Relaxed structures: NaVF4

Films of NaVF4 with (001) faces were cut to different thicknesses. Each has the bulk's composition, and bare surfaces. The in-plane lattice was held at the bulk's, and all atoms relaxed.

NaVF4 (P21/c), spin-polarized, relaxed in HSE06:
{"group": "P2_1/c", "cell": {"a": 7.982, "b": 5.338, "c": 7.582, "beta": 102.05}, "sites": [["F", "4e", 0.131, 0.5454, 0.1889], ["F", "4e", 0.1897, 0.023, 0.122], ["F", "4e", 0.3253, 0.6386, 0.949], ["F", "4e", 0.4656, 0.0522, 0.7919], ["Na", "4e", 0.136, 0.2161, 0.386], ["V", "4e", 0.3277, 0.7462, 0.2]]}

NaVF4 (P21/c), spin-polarized, relaxed in PBEsol:
{"group": "P2_1/c", "cell": {"a": 7.992, "b": 5.362, "c": 7.525, "beta": 102.85}, "sites": [["F", "4e", 0.1397, 0.5208, 0.1872], ["F", "4e", 0.1663, 0.0022, 0.1305], ["F", "4e", 0.324, 0.6562, 0.953], ["F", "4e", 0.485, 0.0246, 0.7887], ["Na", "4e", 0.1184, 0.2213, 0.3976], ["V", "4e", 0.327, 0.746, 0.2042]]}

The (001) surface of NaVF4 (P21/c), 3.7 Å film, spin-polarized, relaxed in HSE06:
12
Lattice="7.9861 0 0 0 5.3367 0 0 0 15.979" pbc="T T F"
F 6.522 0.812 6.433
F 2.487 2.867 6.595
Na 0.719 1.524 6.694
F 4.162 0.103 7.742
F 1.455 5.085 7.701
V 3.016 3.964 7.95
V 5.806 1.295 8.029
F 4.66 2.771 8.237
F 7.367 2.416 8.277
Na 0.117 4.193 9.285
F 6.335 0.198 9.384
F 2.3 3.481 9.545

The (001) surface of NaVF4 (P21/c), 3.7 Å film, spin-polarized, relaxed in PBEsol:
12
Lattice="7.9936 0 0 0 5.3614 0 0 0 15.979" pbc="T T F"
F 6.512 0.809 6.452
F 2.529 2.867 6.602
Na 0.735 1.528 6.744
F 1.467 5.073 7.682
F 4.111 0.165 7.75
V 3.051 3.979 7.944
V 5.78 1.298 8.035
F 4.72 2.845 8.229
F 7.363 2.393 8.296
Na 0.102 4.209 9.235
F 6.302 0.186 9.377
F 2.318 3.49 9.527

The (001) surface of NaVF4 (P21/c), 3.7 Å film, spin-polarized, relaxed in r2SCAN:
12
Lattice="7.822 0 0 0 5.2817 0 0 0 15.979" pbc="T T F"
F 6.368 0.813 6.418
F 2.51 2.792 6.593
Na 0.722 1.496 6.662
F 3.98 0.211 7.718
F 1.337 4.965 7.661
V 2.957 3.93 7.947
V 5.684 1.289 8.032
F 7.304 2.324 8.318
F 4.661 2.852 8.26
Na 0.097 4.137 9.317
F 6.131 0.151 9.386
F 2.272 3.454 9.561

The (001) surface of NaVF4 (P21/c), 7.3 Å film, spin-polarized, relaxed in HSE06:
24
Lattice="7.9861 0 0 0 5.3367 0 0 0 19.6468" pbc="T T F"
F 2.503 3.473 6.551
F 7.014 0.166 7.089
Na 1.09 1.706 7.104
F 4.279 0.133 7.49
F 7.074 2.64 7.654
V 5.764 1.319 7.765
V 3.057 4.046 8.216
F 4.528 2.721 8.26
F 1.65 0.002 8.421
F 1.882 2.777 8.98
Na 7.768 4.188 9.106
F 6.085 0.696 9.574
F 3.573 4.64 10.073
Na 1.89 1.149 10.54
F 7.777 2.56 10.667
F 0.022 5.335 11.226
V 6.602 1.291 11.431
F 5.13 2.616 11.387
V 3.894 4.017 11.882
F 2.584 2.697 11.992
F 5.379 5.204 12.157
Na 0.582 3.631 12.543
F 2.644 5.17 12.558
F 7.156 1.864 13.096

The (001) surface of NaVF4 (P21/c), 7.3 Å film, spin-polarized, relaxed in PBEsol:
24
Lattice="7.9936 0 0 0 5.3614 0 0 0 19.6468" pbc="T T F"
F 2.4 3.546 6.568
Na 1.043 1.716 7.139
F 7.095 0.198 7.205
F 4.338 0.047 7.547
F 7.036 2.69 7.632
V 5.758 1.334 7.806
F 4.433 2.692 8.111
V 3.073 4.064 8.203
F 1.727 0.043 8.47
F 1.873 2.839 8.998
Na 7.8 4.209 9.08
F 6.007 0.806 9.611
F 3.66 4.555 10.036
Na 1.867 1.152 10.567
F 7.794 2.523 10.649
F 7.94 5.319 11.177
V 6.594 1.298 11.444
F 5.234 2.669 11.536
V 3.909 4.027 11.841
F 2.631 2.672 12.015
F 5.33 5.314 12.1
F 2.572 5.163 12.441
Na 0.631 3.645 12.507
F 7.267 1.815 13.079

The (001) surface of NaVF4 (P21/c), 7.3 Å film, spin-polarized, relaxed in r2SCAN:
24
Lattice="7.822 0 0 0 5.2817 0 0 0 19.6468" pbc="T T F"
F 2.551 3.448 6.574
F 6.887 0.148 7.059
Na 1.178 1.667 7.089
F 4.141 0.271 7.469
F 7.049 2.627 7.594
V 5.69 1.355 7.748
F 4.56 2.836 8.34
V 3.033 4.04 8.251
F 1.597 5.256 8.457
F 1.893 2.687 8.982
Na 7.572 4.144 9.1
F 5.949 0.641 9.541
F 3.511 4.641 10.106
Na 1.888 1.138 10.547
F 7.567 2.595 10.665
F 0.041 0.026 11.19
F 4.899 2.445 11.307
V 6.427 1.242 11.396
V 3.77 3.927 11.899
F 2.411 2.655 12.053
F 5.319 5.011 12.178
Na 0.46 3.615 12.558
F 2.573 5.134 12.587
F 6.909 1.834 13.072

The (001) surface of NaVF4 (P21/c), 11.0 Å film, spin-polarized, relaxed in HSE06:
36
Lattice="7.9861 0 0 0 5.3367 0 0 0 23.3146" pbc="T T F"
F 2.453 3.412 6.59
F 7.082 0.259 6.96
Na 1.009 1.693 7.123
F 4.374 5.289 7.469
V 5.748 1.27 7.714
F 6.952 2.693 7.682
V 3.04 3.971 8.247
F 4.388 2.518 8.297
F 1.736 0.023 8.439
F 1.739 2.795 9.03
Na 7.816 4.2 9.129
F 6.226 0.648 9.481
F 3.637 4.504 10.067
Na 2.152 1.177 10.546
F 7.445 2.791 10.86
F 0.144 0.247 11.251
F 4.87 2.288 11.346
V 6.54 1.259 11.367
V 3.954 3.927 11.947
F 5.624 4.956 11.968
F 2.364 2.916 12.064
F 3.049 0.122 12.454
Na 0.356 3.845 12.769
F 6.857 1.835 13.248
F 4.269 3.317 13.834
Na 2.678 1.532 14.186
F 0.769 0.126 14.285
F 0.772 2.691 14.876
F 6.106 5.187 15.018
V 7.455 1.302 15.067
F 3.542 0.025 15.632
V 4.747 3.939 15.6
F 6.12 2.62 15.845
Na 1.5 4.362 16.191
F 3.412 2.927 16.354
F 0.056 0.744 16.725

The (001) surface of NaVF4 (P21/c), 11.0 Å film, spin-polarized, relaxed in PBEsol:
36
Lattice="7.9936 0 0 0 5.3614 0 0 0 23.3146" pbc="T T F"
F 2.404 3.501 6.625
F 7.104 0.244 7.088
Na 0.998 1.705 7.176
F 4.365 5.302 7.573
F 6.981 2.697 7.723
V 5.745 1.292 7.786
F 4.366 2.571 8.187
V 3.062 4.006 8.264
F 1.774 0.037 8.496
F 1.779 2.828 9.037
Na 7.812 4.235 9.149
F 6.146 0.647 9.543
F 3.641 4.418 10.087
Na 2.097 1.199 10.597
F 7.509 2.76 10.857
F 0.128 0.204 11.207
F 4.923 2.332 11.345
V 6.53 1.249 11.379
V 3.974 3.93 11.936
F 5.581 5.013 11.969
F 2.382 2.885 12.108
F 2.995 0.079 12.457
Na 0.414 3.88 12.718
F 6.863 1.737 13.227
F 4.358 3.327 13.772
Na 2.692 1.554 14.165
F 0.731 0.148 14.277
F 0.737 2.717 14.819
V 7.443 1.326 15.051
F 6.138 5.251 15.128
V 4.76 3.972 15.529
F 3.524 0.017 15.592
F 6.14 2.622 15.741
Na 1.512 4.386 16.139
F 3.401 2.924 16.227
F 0.107 0.821 16.69

The (001) surface of NaVF4 (P21/c), 11.0 Å film, spin-polarized, relaxed in r2SCAN:
36
Lattice="7.822 0 0 0 5.2817 0 0 0 23.3146" pbc="T T F"
F 2.468 3.342 6.615
F 7.024 0.268 6.955
Na 1.018 1.693 7.132
F 4.311 5.234 7.428
V 5.668 1.264 7.71
F 6.847 2.714 7.679
V 3.011 3.933 8.274
F 1.743 0.042 8.449
F 4.318 2.486 8.397
F 1.68 2.76 9.058
Na 7.682 4.179 9.141
F 6.115 0.589 9.469
F 3.607 4.482 10.087
Na 2.21 1.176 10.547
F 7.248 2.785 10.832
F 0.204 0.26 11.238
V 6.407 1.226 11.346
F 4.698 2.184 11.326
V 3.871 3.866 11.969
F 5.581 4.825 11.988
F 2.253 2.901 12.077
F 3.031 0.144 12.483
Na 0.246 3.817 12.767
F 6.672 1.841 13.228
F 4.163 3.229 13.845
Na 2.597 1.538 14.174
F 0.777 0.119 14.257
F 0.713 2.683 14.865
F 5.961 5.127 14.917
V 7.268 1.292 15.04
F 3.432 0.073 15.636
V 4.611 3.905 15.605
F 5.968 2.593 15.887
Na 1.439 4.334 16.182
F 3.255 2.909 16.359
F 7.811 0.701 16.699
